Relaxed structures: IrIn2

Films of IrIn2 with (101) faces were cut to different thicknesses. Each has the bulk's composition, and bare surfaces. The in-plane lattice was held at the bulk's, and all atoms relaxed.

IrIn2 (I4/mcm), relaxed in r2SCAN:
{"group": "I4/mcm", "cell": {"a": 6.442, "c": 5.806}, "sites": [["In", "8h", 0.1769, 0.3231, 0.5], ["Ir", "4a", 0, 0, 0.25]]}

IrIn2 (I4/mcm), relaxed in r2SCAN+rVV10:
{"group": "I4/mcm", "cell": {"a": 6.412, "c": 5.768}, "sites": [["In", "8h", 0.1744, 0.3256, 0.5], ["Ir", "4a", 0, 0, 0.25]]}

The (101) surface of IrIn2 (I4/mcm), 4.3 Å film, relaxed in r2SCAN:
6
Lattice="5.4007 -0.0158 0 -1.5448 5.1751 0 0 0 15.7993" pbc="T T F"
In 1.543 0.81 6.59
In 3.516 3.45 6.59
Ir 0.754 3.457 7.022
Ir 2.289 2.31 8.777
In -0.474 2.317 9.21
In 1.499 4.957 9.21

The (101) surface of IrIn2 (I4/mcm), 4.3 Å film, relaxed in PBEsol:
6
Lattice="5.3652 -0.0003 0 -1.5198 5.1454 0 0 0 15.7993" pbc="T T F"
In 1.504 0.843 6.601
In 3.463 3.464 6.601
Ir 0.728 3.466 7.013
Ir 2.311 2.282 8.786
In -0.424 2.284 9.198
In 1.535 4.905 9.198

The (101) surface of IrIn2 (I4/mcm), 4.3 Å film, relaxed in r2SCAN+rVV10:
6
Lattice="5.3736 -0.0133 0 -1.5347 5.1498 0 0 0 15.7993" pbc="T T F"
In 1.523 0.822 6.59
In 3.482 3.443 6.59
Ir 0.739 3.451 7.017
Ir 2.291 2.291 8.782
In -0.452 2.299 9.209
In 1.506 4.919 9.209

The (101) surface of IrIn2 (I4/mcm), 6.4 Å film, relaxed in r2SCAN:
9
Lattice="5.4007 -0.0158 0 -1.5448 5.1751 0 0 0 17.9333" pbc="T T F"
In 1.427 0.839 6.496
In 3.322 3.374 6.496
Ir 0.605 3.429 6.881
In -0.48 2.229 8.967
Ir 2.221 2.221 8.967
In 1.448 4.809 8.967
Ir 3.837 1.014 11.053
In 1.12 1.069 11.438
In 3.015 3.604 11.438

The (101) surface of IrIn2 (I4/mcm), 6.4 Å film, relaxed in PBEsol:
9
Lattice="5.3652 -0.0003 0 -1.5198 5.1454 0 0 0 17.9333" pbc="T T F"
In 1.419 0.835 6.505
In 3.313 3.37 6.505
Ir 0.616 3.411 6.884
In -0.47 2.217 8.966
Ir 2.212 2.217 8.967
In 1.452 4.789 8.967
Ir 3.81 1.023 11.049
In 1.112 1.065 11.428
In 3.007 3.599 11.428

The (101) surface of IrIn2 (I4/mcm), 6.4 Å film, relaxed in r2SCAN+rVV10:
9
Lattice="5.3736 -0.0133 0 -1.5347 5.1498 0 0 0 17.9333" pbc="T T F"
In 1.413 0.839 6.498
In 3.302 3.366 6.498
Ir 0.599 3.416 6.882
In -0.476 2.219 8.967
Ir 2.211 2.212 8.967
In 1.443 4.787 8.967
Ir 3.822 1.008 11.051
In 1.12 1.058 11.435
In 3.008 3.585 11.435

The (101) surface of IrIn2 (I4/mcm), 8.5 Å film, relaxed in r2SCAN:
12
Lattice="5.4007 -0.0158 0 -1.5448 5.1751 0 0 0 20.0673" pbc="T T F"
In 1.484 0.939 6.389
In 3.375 3.469 6.389
Ir 0.67 3.52 6.773
In -0.454 2.338 8.852
In 1.487 4.933 8.851
Ir 2.25 2.339 9.006
Ir 3.858 1.137 11.061
In 1.162 1.154 11.215
In 3.076 3.718 11.216
Ir -1.507 5.147 13.294
In 2.733 0.007 13.679
In 4.625 2.537 13.678

The (101) surface of IrIn2 (I4/mcm), 8.5 Å film, relaxed in PBEsol:
12
Lattice="5.3652 -0.0003 0 -1.5198 5.1454 0 0 0 20.0673" pbc="T T F"
In 1.476 0.933 6.406
In 3.369 3.463 6.405
Ir 0.682 3.5 6.787
In -0.445 2.324 8.86
In 1.494 4.915 8.858
Ir 2.242 2.334 9.002
Ir 3.835 1.143 11.065
In 1.158 1.153 11.207
In 3.064 3.707 11.209
Ir -1.489 5.122 13.28
In 2.709 0.013 13.662
In 4.602 2.544 13.661

The (101) surface of IrIn2 (I4/mcm), 8.5 Å film, relaxed in r2SCAN+rVV10:
12
Lattice="5.3736 -0.0133 0 -1.5347 5.1498 0 0 0 20.0673" pbc="T T F"
In 1.469 0.939 6.399
In 3.355 3.461 6.399
Ir 0.662 3.508 6.782
In -0.455 2.328 8.859
In 1.479 4.914 8.858
Ir 2.237 2.331 9.001
Ir 3.843 1.131 11.067
In 1.16 1.148 11.208
In 3.065 3.698 11.21
Ir -1.491 5.118 13.285
In 2.725 0.001 13.669
In 4.611 2.524 13.668

The (101) surface of IrIn2 (I4/mcm), 10.7 Å film, relaxed in r2SCAN:
15
Lattice="5.4007 -0.0158 0 -1.5448 5.1751 0 0 0 22.2013" pbc="T T F"
In 1.402 0.895 6.321
In 3.314 3.454 6.321
Ir 0.611 3.481 6.762
In -0.555 2.303 8.804
In 1.409 4.932 8.805
Ir 2.162 2.321 8.92
In 1.08 1.12 11.101
Ir 3.781 1.112 11.101
In 3.008 3.699 11.1
Ir 3.854 5.077 13.282
In 4.606 2.466 13.397
In 1.171 5.111 13.397
Ir 0.005 3.933 15.439
In 0.759 1.343 15.88
In 2.702 3.944 15.88

The (101) surface of IrIn2 (I4/mcm), 10.7 Å film, relaxed in PBEsol:
15
Lattice="5.3652 -0.0003 0 -1.5198 5.1454 0 0 0 22.2013" pbc="T T F"
In 1.389 0.895 6.347
In 3.301 3.453 6.347
Ir 0.615 3.467 6.779
In -0.544 2.288 8.816
In 1.416 4.912 8.817
Ir 2.155 2.316 8.922
In 1.076 1.117 11.101
Ir 3.758 1.116 11.101
In 2.999 3.689 11.101
Ir 3.843 5.064 13.279
In 4.581 2.467 13.385
In 1.177 5.09 13.384
Ir 0.018 3.913 15.422
In 0.764 1.34 15.854
In 2.697 3.927 15.854

The (101) surface of IrIn2 (I4/mcm), 10.7 Å film, relaxed in r2SCAN+rVV10:
15
Lattice="5.3736 -0.0133 0 -1.5347 5.1498 0 0 0 22.2013" pbc="T T F"
In 1.383 0.899 6.336
In 3.289 3.449 6.336
Ir 0.598 3.473 6.773
In -0.555 2.295 8.814
In 1.401 4.912 8.814
Ir 2.149 2.314 8.919
In 1.075 1.115 11.101
Ir 3.762 1.108 11.101
In 2.995 3.683 11.1
Ir 3.841 5.052 13.282
In 4.588 2.454 13.388
In 1.17 5.084 13.387
Ir 0.018 3.906 15.429
In 0.768 1.33 15.866
In 2.701 3.917 15.866
